Relaxed structures: TiAgAl3

One point defect at a time was put into TiAgAl3: Ti-on-Al antisite (next to 9 Al and 3 Ti); Ti vacancy; Al interstitial. The perfect cell has 35 atoms. Its lattice was held, and the atoms relaxed.

A neutral Ti-on-Al antisite (next to 9 Al and 3 Ti) in TiAgAl3 (R3m), 35-atom cell, relaxed in r2SCAN (VASP):
{"group": "R3", "cell": {"a": 7.646, "c": 33.979}, "sites": [["Ag", "3a", 0, 0, 0.6856], ["Ag", "9b", 0.0443, 0.2363, 0.3514], ["Ag", "9b", 0.1426, 0.715, 0.6855], ["Al", "3a", 0, 0, 0.0869], ["Al", "3a", 0, 0, 0.286], ["Al", "9b", 0.0459, 0.238, 0.7518], ["Al", "9b", 0.0477, 0.2345, 0.9528], ["Al", "9b", 0.0491, 0.237, 0.5524], ["Al", "9b", 0.1403, 0.7108, 0.8856], ["Al", "9b", 0.1448, 0.7174, 0.0854], ["Al", "9b", 0.1455, 0.7166, 0.2864], ["Ti", "3a", 0, 0, 0.4855], ["Ti", "3a", 0, 0, 0.8849], ["Ti", "9b", 0.0396, 0.2403, 0.1539], ["Ti", "9b", 0.1393, 0.7141, 0.4853]]}

A neutral Ti-on-Al antisite (next to 9 Al and 3 Ti) in TiAgAl3 (R3m), 35-atom cell, relaxed in PBEsol (VASP):
{"group": "R3", "cell": {"a": 7.63, "c": 33.786}, "sites": [["Ag", "3a", 0, 0, 0.543], ["Ag", "9b", 0.0438, 0.236, 0.2087], ["Ag", "9b", 0.1427, 0.7152, 0.5427], ["Al", "3a", 0, 0, 0.1435], ["Al", "3a", 0, 0, 0.944], ["Al", "9b", 0.0462, 0.2382, 0.6088], ["Al", "9b", 0.0478, 0.2339, 0.8101], ["Al", "9b", 0.0496, 0.2377, 0.4093], ["Al", "9b", 0.1403, 0.7112, 0.7425], ["Al", "9b", 0.1445, 0.717, 0.9425], ["Al", "9b", 0.1462, 0.7173, 0.144], ["Ti", "3a", 0, 0, 0.3426], ["Ti", "3a", 0, 0, 0.7417], ["Ti", "9b", 0.0398, 0.2405, 0.0108], ["Ti", "9b", 0.1406, 0.7139, 0.3423]]}

A neutral Ti vacancy in TiAgAl3 (R3m), 35-atom cell, relaxed in r2SCAN (VASP):
{"group": "R3", "cell": {"a": 7.646, "c": 33.979}, "sites": [["Ag", "3a", 0, 0, 0.8277], ["Ag", "9b", 0.0452, 0.2361, 0.4951], ["Ag", "9b", 0.1428, 0.7158, 0.8278], ["Al", "3a", 0, 0, 0.0294], ["Al", "3a", 0, 0, 0.2271], ["Al", "3a", 0, 0, 0.429], ["Al", "9b", 0.0434, 0.2381, 0.8947], ["Al", "9b", 0.0483, 0.245, 0.6947], ["Al", "9b", 0.05, 0.2393, 0.0958], ["Al", "9b", 0.1394, 0.71, 0.0286], ["Al", "9b", 0.1399, 0.7136, 0.2297], ["Al", "9b", 0.1445, 0.7153, 0.4287], ["Ti", "9b", 0.0404, 0.2269, 0.2955], ["Ti", "9b", 0.1466, 0.7068, 0.6288]]}

A neutral Ti vacancy in TiAgAl3 (R3m), 35-atom cell, relaxed in PBEsol (VASP):
{"group": "R3", "cell": {"a": 7.63, "c": 33.786}, "sites": [["Ag", "3a", 0, 0, 0.1137], ["Ag", "9b", 0.0452, 0.236, 0.781], ["Ag", "9b", 0.1427, 0.7157, 0.1137], ["Al", "3a", 0, 0, 0.3149], ["Al", "3a", 0, 0, 0.5126], ["Al", "3a", 0, 0, 0.7152], ["Al", "9b", 0.0437, 0.2382, 0.1803], ["Al", "9b", 0.0478, 0.2427, 0.9797], ["Al", "9b", 0.0495, 0.2394, 0.3819], ["Al", "9b", 0.1395, 0.7104, 0.314], ["Al", "9b", 0.1406, 0.7135, 0.5156], ["Al", "9b", 0.1444, 0.7152, 0.7148], ["Ti", "9b", 0.0396, 0.2256, 0.581], ["Ti", "9b", 0.1471, 0.7059, 0.9144]]}

A neutral Al interstitial in TiAgAl3 (R3m), 35-atom cell, relaxed in r2SCAN (VASP):
36
Lattice="-1.4449 -7.508 0 -7.2245 -2.5027 0 -1.4449 4.1711 -11.3263" pbc="T T T"
Al -8.772 -3.383 -11.3
Al -5.797 1.719 -11.314
Al -4.013 -2.324 -9.9
Al -8.656 -1.521 -9.103
Al -4.407 -4.561 -8.96
Al -6.98 -4.243 -9.025
Al -6.141 -1.476 -8.996
Al -4.371 0.612 -9.03
Al -7.327 1.017 -9.04
Al -2.212 -1.319 -8.704
Ti -4.288 -2.468 -7.054
Ti -5.766 -5.057 -6.751
Ti -2.848 -4.995 -6.795
Ti -7.311 -2.541 -6.837
Ti -5.793 0.006 -6.784
Ti -8.556 -5.063 -6.689
Ti -2.886 0.125 -6.721
Al -5.777 -3.295 -4.629
Al -2.922 -3.318 -4.569
Al -4.315 -0.857 -4.562
Al -7.177 -5.892 -4.486
Al -4.309 -5.827 -4.486
Al -7.23 -0.847 -4.545
Al -1.443 -0.833 -4.506
Ag -4.398 -4.15 -2.356
Ag -2.883 -6.678 -2.269
Ag -7.245 -4.219 -2.338
Ag -1.439 -4.194 -2.286
Ag -2.883 -1.691 -2.256
Ag -5.767 -1.649 -2.31
Ag -5.763 -6.698 -2.238
Al -7.028 -2.716 -0.254
Al -3.023 -4.74 -0.249
Al -4.409 -7.575 -0.076
Al -5.806 -5.082 -0.072
Al -1.448 -2.532 -0.039

A neutral Al interstitial in TiAgAl3 (R3m), 35-atom cell, relaxed in PBEsol (VASP):
36
Lattice="-1.442 -7.4928 0 -7.21 -2.4976 0 -1.442 4.1627 -11.2619" pbc="T T T"
Al -5.771 1.706 -11.259
Al -4.081 -2.368 -9.852
Al -6.97 -4.204 -8.963
Al -8.639 -1.555 -9.047
Al -4.378 0.615 -8.969
Al -7.313 1.013 -8.975
Al -4.39 -4.589 -8.865
Al -6.143 -1.45 -8.891
Al -2.261 -1.35 -8.671
Ti -4.289 -2.474 -6.994
Ti -7.305 -2.542 -6.778
Ti -8.539 -5.051 -6.654
Ti -5.772 -5.051 -6.701
Ti -2.824 -5 -6.747
Ti -5.781 0.022 -6.726
Ti -2.881 0.134 -6.693
Al -5.761 -3.289 -4.593
Al -7.169 -5.87 -4.454
Al -4.297 -5.81 -4.462
Al -2.911 -3.316 -4.543
Al -7.209 -0.85 -4.51
Al -4.3 -0.854 -4.542
Al -1.447 -0.832 -4.481
Ag -2.87 -6.66 -2.262
Ag -7.223 -4.201 -2.322
Ag -1.426 -4.179 -2.284
Ag -4.383 -4.137 -2.337
Ag -2.871 -1.689 -2.262
Ag -5.74 -1.636 -2.309
Ag -5.747 -6.672 -2.245
Al -2.976 -4.734 -0.257
Al -6.995 -2.677 -0.263
Al -4.428 -7.573 -0.121
Al -5.772 -5.06 -0.076
Al -1.426 -2.503 -0.055
Al -7.292 -7.524 -0.006
